Relaxed structures: SrCuO2

In SrCuO2, one Sr atom in 8 was replaced by Rh, Re or Ir. All runs used one cell of 32 atoms, in which the atoms and the lattice relaxed.

SrCuO2 (P4/mmm), relaxed in r2SCAN+D3(BJ):
{"group": "P4/mmm", "cell": {"a": 3.894, "c": 3.423}, "sites": [["Cu", "1d", 0.5, 0.5, 0.5], ["O", "2e", 0, 0.5, 0.5], ["Sr", "1a", 0, 0, 0]]}

Rh substituting for Sr in SrCuO2 (P4/mmm), 1 in 8, relaxed in r2SCAN:
{"group": "C2/m", "cell": {"a": 15.299, "b": 7.647, "c": 7.939, "beta": 117.41}, "sites": [["Cu", "8j", 0.1142, 0.2519, 0.3734], ["Cu", "8j", 0.1224, 0.2553, 0.8793], ["O", "4i", 0.0893, 0.5, 0.3608], ["O", "4i", 0.1209, 0, 0.8614], ["O", "4i", 0.1313, 0, 0.3957], ["O", "4i", 0.1438, 0.5, 0.9175], ["O", "8j", 0.1021, 0.2856, 0.6173], ["O", "8j", 0.1278, 0.2481, 0.136], ["Rh", "2d", 0, 0.5, 0.5], ["Sr", "2a", 0, 0, 0], ["Sr", "2b", 0, 0.5, 0], ["Sr", "2c", 0, 0, 0.5], ["Sr", "4i", 0.246, 0.5, 0.7487], ["Sr", "4i", 0.2498, 0, 0.7466]]}

Rh substituting for Sr in SrCuO2 (P4/mmm), 1 in 8, relaxed in PBEsol:
{"group": "C2/m", "cell": {"a": 15.209, "b": 7.606, "c": 7.896, "beta": 117.42}, "sites": [["Cu", "8j", 0.1138, 0.2486, 0.8724], ["Cu", "8j", 0.1217, 0.245, 0.3782], ["O", "4i", 0.0888, 0, 0.861], ["O", "4i", 0.1213, 0.5, 0.3601], ["O", "4i", 0.1311, 0.5, 0.8954], ["O", "4i", 0.1444, 0, 0.4191], ["O", "8j", 0.1009, 0.2125, 0.1157], ["O", "8j", 0.1279, 0.2521, 0.6356], ["Rh", "2a", 0, 0, 0], ["Sr", "2b", 0, 0.5, 0], ["Sr", "2c", 0, 0, 0.5], ["Sr", "2d", 0, 0.5, 0.5], ["Sr", "4i", 0.2457, 0, 0.2489], ["Sr", "4i", 0.2499, 0, 0.7537]]}

Rh substituting for Sr in SrCuO2 (P4/mmm), 1 in 8, relaxed in r2SCAN+D3(BJ):
{"group": "C2/m", "cell": {"a": 15.2, "b": 7.631, "c": 7.905, "beta": 117.61}, "sites": [["Cu", "8j", 0.1144, 0.2483, 0.8734], ["Cu", "8j", 0.1225, 0.245, 0.3796], ["O", "4i", 0.0902, 0, 0.8619], ["O", "4i", 0.1212, 0.5, 0.3621], ["O", "4i", 0.1309, 0.5, 0.8943], ["O", "4i", 0.1435, 0, 0.4169], ["O", "8j", 0.1024, 0.2152, 0.1173], ["O", "8j", 0.1279, 0.2516, 0.6361], ["Rh", "2a", 0, 0, 0], ["Sr", "2b", 0, 0.5, 0], ["Sr", "2c", 0, 0, 0.5], ["Sr", "2d", 0, 0.5, 0.5], ["Sr", "4i", 0.2459, 0, 0.2483], ["Sr", "4i", 0.2495, 0.5, 0.2458]]}

Re substituting for Sr in SrCuO2 (P4/mmm), 1 in 8, spin-polarized, relaxed in r2SCAN:
{"group": "I4/mmm", "cell": {"a": 7.856, "c": 13.288}, "sites": [["Cu", "16m", 0.2486, 0.2486, 0.1163], ["O", "16n", 0, 0.2192, 0.0987], ["O", "16n", 0, 0.2575, 0.3697], ["Re", "2a", 0, 0, 0], ["Sr", "2b", 0, 0, 0.5], ["Sr", "4c", 0, 0.5, 0], ["Sr", "4d", 0, 0.5, 0.25], ["Sr", "4e", 0, 0, 0.2484]]}

Re substituting for Sr in SrCuO2 (P4/mmm), 1 in 8, spin-polarized, relaxed in PBEsol (doubtful):
{"group": "I4/mmm", "cell": {"a": 7.807, "c": 13.207}, "sites": [["Cu", "16m", 0.2488, 0.2488, 0.1161], ["O", "16n", 0, 0.2191, 0.099], ["O", "16n", 0, 0.2574, 0.3698], ["Re", "2a", 0, 0, 0], ["Sr", "2b", 0, 0, 0.5], ["Sr", "4c", 0, 0.5, 0], ["Sr", "4d", 0, 0.5, 0.25], ["Sr", "4e", 0, 0, 0.2478]]}

Re substituting for Sr in SrCuO2 (P4/mmm), 1 in 8, spin-polarized, relaxed in r2SCAN+D3(BJ):
{"group": "I4/mmm", "cell": {"a": 7.83, "c": 13.185}, "sites": [["Cu", "16m", 0.2488, 0.2488, 0.1167], ["O", "16n", 0, 0.2195, 0.0992], ["O", "16n", 0, 0.2573, 0.3698], ["Re", "2a", 0, 0, 0], ["Sr", "2b", 0, 0, 0.5], ["Sr", "4c", 0, 0.5, 0], ["Sr", "4d", 0, 0.5, 0.25], ["Sr", "4e", 0, 0, 0.2485]]}

Ir substituting for Sr in SrCuO2 (P4/mmm), 1 in 8, relaxed in r2SCAN:
{"group": "I4/mmm", "cell": {"a": 7.85, "c": 13.289}, "sites": [["Cu", "16m", 0.2485, 0.2485, 0.1179], ["Ir", "2a", 0, 0, 0], ["O", "16n", 0, 0.2208, 0.0993], ["O", "16n", 0, 0.2575, 0.3694], ["Sr", "2b", 0, 0, 0.5], ["Sr", "4c", 0, 0.5, 0], ["Sr", "4d", 0, 0.5, 0.25], ["Sr", "4e", 0, 0, 0.2462]]}

Ir substituting for Sr in SrCuO2 (P4/mmm), 1 in 8, relaxed in PBEsol:
{"group": "I4/mmm", "cell": {"a": 7.807, "c": 13.207}, "sites": [["Cu", "16m", 0.2488, 0.2488, 0.1179], ["Ir", "2a", 0, 0, 0], ["O", "16n", 0, 0.2202, 0.0989], ["O", "16n", 0, 0.2575, 0.3692], ["Sr", "2b", 0, 0, 0.5], ["Sr", "4c", 0, 0.5, 0], ["Sr", "4d", 0, 0.5, 0.25], ["Sr", "4e", 0, 0, 0.2458]]}

Ir substituting for Sr in SrCuO2 (P4/mmm), 1 in 8, relaxed in r2SCAN+D3(BJ):
{"group": "I4/mmm", "cell": {"a": 7.825, "c": 13.183}, "sites": [["Cu", "16m", 0.2487, 0.2487, 0.1183], ["Ir", "2a", 0, 0, 0], ["O", "16n", 0, 0.2212, 0.0997], ["O", "16n", 0, 0.2572, 0.3695], ["Sr", "2b", 0, 0, 0.5], ["Sr", "4c", 0, 0.5, 0], ["Sr", "4d", 0, 0.5, 0.25], ["Sr", "4e", 0, 0, 0.2464]]}
